Relaxed structures: MgSnO3

In MgSnO3, every Mg atom was replaced by Zn, Sr, Cd or Pb. Each began in the structure of MgSnO3, and the atoms and the lattice relaxed within its symmetry.

MgSnO3 (R-3), relaxed in PBEsol (VASP):
{"group": "R-3", "cell": {"a": 5.279, "c": 14.1}, "sites": [["Mg", "6c", 0, 0, 0.1434], ["O", "18f", 0.0047, 0.3019, 0.2507], ["Sn", "6c", 0, 0, 0.3529]]}

MgSnO3 (R-3), relaxed in SOGGA11 (VASP):
{"group": "R-3", "cell": {"a": 5.297, "c": 14.435}, "sites": [["Mg", "6c", 0, 0, 0.1422], ["O", "18f", 0.0082, 0.3073, 0.252], ["Sn", "6c", 0, 0, 0.3482]]}

MgSnO3 (R-3), relaxed in WC (SIESTA):
{"group": "R-3", "cell": {"a": 5.342, "c": 14.139}, "sites": [["Mg", "6c", 0, 0, 0.1422], ["O", "18f", 0.0044, 0.7047, 0.2503], ["Sn", "6c", 0, 0, 0.3546]]}

ZnSnO3 (R-3), relaxed in PBEsol (VASP):
{"group": "R-3", "cell": {"a": 5.315, "c": 14.043}, "sites": [["O", "18f", 0.0065, 0.7018, 0.2512], ["Sn", "6c", 0, 0, 0.3509], ["Zn", "6c", 0, 0, 0.1352]]}

ZnSnO3 (R-3), relaxed in SOGGA11 (VASP):
{"group": "R-3", "cell": {"a": 5.34, "c": 14.408}, "sites": [["O", "18f", 0.0127, 0.3106, 0.2527], ["Sn", "6c", 0, 0, 0.3462], ["Zn", "6c", 0, 0, 0.135]]}

ZnSnO3 (R-3), relaxed in WC (SIESTA):
{"group": "R-3", "cell": {"a": 5.356, "c": 13.985}, "sites": [["O", "18f", 0.0045, 0.3009, 0.2499], ["Sn", "6c", 0, 0, 0.3535], ["Zn", "6c", 0, 0, 0.1349]]}

SrSnO3 (R-3), relaxed in PBEsol (VASP):
{"group": "R-3", "cell": {"a": 5.62, "c": 16.118}, "sites": [["O", "18f", 0.0153, 0.4019, 0.9263], ["Sn", "6c", 0, 0, 0.3426], ["Sr", "6c", 0, 0, 0.1336]]}

SrSnO3 (R-3), relaxed in SOGGA11 (VASP):
{"group": "R-3", "cell": {"a": 5.657, "c": 16.929}, "sites": [["O", "18f", 0.0104, 0.6131, 0.9296], ["Sn", "6c", 0, 0, 0.3385], ["Sr", "6c", 0, 0, 0.1273]]}

SrSnO3 (R-3), relaxed in HSE06 (VASP):
{"group": "R-3", "cell": {"a": 5.606, "c": 16.229}, "sites": [["O", "18f", 0.0142, 0.6132, 0.9278], ["Sn", "6c", 0, 0, 0.342], ["Sr", "6c", 0, 0, 0.1338]]}

SrSnO3 (R-3), relaxed in WC (SIESTA):
{"group": "R-3", "cell": {"a": 5.67, "c": 16.116}, "sites": [["O", "18f", 0.0174, 0.6139, 0.9252], ["Sn", "6c", 0, 0, 0.3435], ["Sr", "6c", 0, 0, 0.133]]}

CdSnO3 (R-3), relaxed in PBEsol (VASP):
{"group": "R-3", "cell": {"a": 5.493, "c": 14.994}, "sites": [["Cd", "6c", 0, 0, 0.1337], ["O", "18f", 0.0212, 0.3851, 0.9228], ["Sn", "6c", 0, 0, 0.3462]]}

CdSnO3 (R-3), relaxed in SOGGA11 (VASP):
{"group": "R-3", "cell": {"a": 5.522, "c": 15.515}, "sites": [["Cd", "6c", 0, 0, 0.1324], ["O", "18f", 0.0154, 0.3852, 0.9248], ["Sn", "6c", 0, 0, 0.3417]]}

CdSnO3 (R-3), relaxed in WC (SIESTA):
{"group": "R-3", "cell": {"a": 5.544, "c": 14.91}, "sites": [["Cd", "6c", 0, 0, 0.1325], ["O", "18f", 0.0245, 0.3871, 0.9214], ["Sn", "6c", 0, 0, 0.3483]]}

PbSnO3 (R-3), relaxed in WC (SIESTA) (doubtful: it relaxed to a cell whose proportions differ from the given one's by over 8%):
{"group": "R-3", "cell": {"a": 5.644, "c": 17.056}, "sites": [["O", "18f", 0.0116, 0.3907, 0.9306], ["Pb", "6c", 0, 0, 0.1296], ["Sn", "6c", 0, 0, 0.3396]]}

CdSnO3 (R-3), held on the lattice of MgSnO3, relaxed in PBEsol (VASP):
{"group": "R-3", "cell": {"a": 5.279, "c": 14.1}, "sites": [["Cd", "6c", 0, 0, 0.1285], ["O", "18f", 0.0228, 0.3913, 0.9185], ["Sn", "6c", 0, 0, 0.3479]]}

CdSnO3 (R-3), held on the lattice of MgSnO3, relaxed in SOGGA11 (VASP):
{"group": "R-3", "cell": {"a": 5.298, "c": 14.436}, "sites": [["Cd", "6c", 0, 0, 0.128], ["O", "18f", 0.0165, 0.3927, 0.9193], ["Sn", "6c", 0, 0, 0.3435]]}

CdSnO3 (R-3), held on the lattice of MgSnO3, relaxed in HSE06 (VASP):
{"group": "R-3", "cell": {"a": 5.258, "c": 14.101}, "sites": [["Cd", "6c", 0, 0, 0.1303], ["O", "18f", 0.0217, 0.6322, 0.9199], ["Sn", "6c", 0, 0, 0.3476]]}

CdSnO3 (R-3), held on the lattice of MgSnO3, relaxed in WC (SIESTA):
{"group": "R-3", "cell": {"a": 5.342, "c": 14.139}, "sites": [["Cd", "6c", 0, 0, 0.127], ["O", "18f", 0.026, 0.3929, 0.9175], ["Sn", "6c", 0, 0, 0.3497]]}
